Crystal record: PbB2S2OF2 (Cm)

PbB2S2OF2 was modelled from PbB2O3F2 (P31m) by replacing 66.7% of the O by S in an ordered pattern.

We optimised the atoms and lattice with plane-wave r2SCAN+rVV10 in our DFT code, keeping the symmetry. We then ran the hybrid HSE06 (VASP) on the result. For comparison we relaxed it with rVV10 (our DFT code).

Computing times, on virtual CPUs of a shared AMD EPYC server
Method | k-points | One run
r2SCAN+rVV10 (our DFT code) | 7×7×6 | 64 s on 1 CPU
r2SCAN+rVV10 (VASP) | 7×7×6 | not given
rVV10 (our DFT code) | 7×7×6 | 44 s on 1 CPU
r2SCAN+rVV10 (our DFT code, second run) | 7×7×6 | 48 s on 1 CPU
HSE06 (VASP) | 4×4×3 | not given
HSE06+BSE (VASP) | 8×8×7 | not given
One run is the wall time to compute the 8-atom cell from scratch, at fixed geometry with those k-points, plus any analysis of its bands, orbitals and charges, which differs between methods. The time of a method with +BSE in its name includes its semilocal bands and screening, but not the run whose gap it borrows.

Spin-orbit coupling is left out of the properties listed below, though the crystal holds Pb. The formation energy's elemental references include the S8 molecule.

The crystal is monoclinic (Cm). Its primitive cell in POSCAR format:
PbB2S2OF2
1.0
5.6883 0 -0.0546
-2.8441 4.2845 0.0273
-0.0273 0 5.0681
B O S F Pb
2 1 2 2 1
Direct
0.3247 0.6958 0.4832
0.6289 0.3042 0.4832
0.3868 0 0.4142
0.9724 0.3868 0.3082
0.5856 0.6132 0.3082
0.3241 0.6527 0.7539
0.6714 0.3473 0.7539
0.1062 0 0.0484

B has 1 F at 1.39, 1 O at 1.44 and 2 S at 1.94 to 1.98 Å.

Property | Method and value
Band gap (eV) | r2SCAN+rVV10 gives 2.76, HSE06 gives 3.46, rVV10 gives 2.24
Formation energy (eV/atom) | r2SCAN+rVV10 gives −1.769, rVV10 gives −1.677
Volume per atom (Å³) | r2SCAN+rVV10 gives 15.44, rVV10 gives 15.84
Harmonic-mean electron mass (m_e) | r2SCAN+rVV10 gives 1.008

In r2SCAN+rVV10 the gap is indirect; the valence edge is mainly S p; the conduction edge is mainly Pb p. Excitons were added by the Bethe-Salpeter equation (HSE06+BSE, in VASP), on r2SCAN bands moved rigidly to the gap of HSE06. In tests, such excitons' binding energies lay 10 to 90% above those of published calculations. The ions are held still. In a polar crystal their screening weakens the real binding, at times severalfold if it is well under 1 eV. The equation's k-mesh and limited bands can put its refractive index 5% off, or 10% near the absorption edge. HSE06's gap is often 1 to 3 eV too narrow in a wide-gap crystal, and about 1 eV in a thin film, which puts the excitons too low by as much, and an index up to 15% too high. In HSE06+BSE, the lowest direct exciton's binding energy is 0.52 eV, the lowest bright exciton's energy is 3.50 eV and the mean refractive index at 589 nm is 2.38. The binding energy counts from the smallest direct gap, and that exciton is bright.

At 0 K, r2SCAN+rVV10 finds no imaginary vibration at the zone centre, though rVV10 finds almost no stiffness against one strain.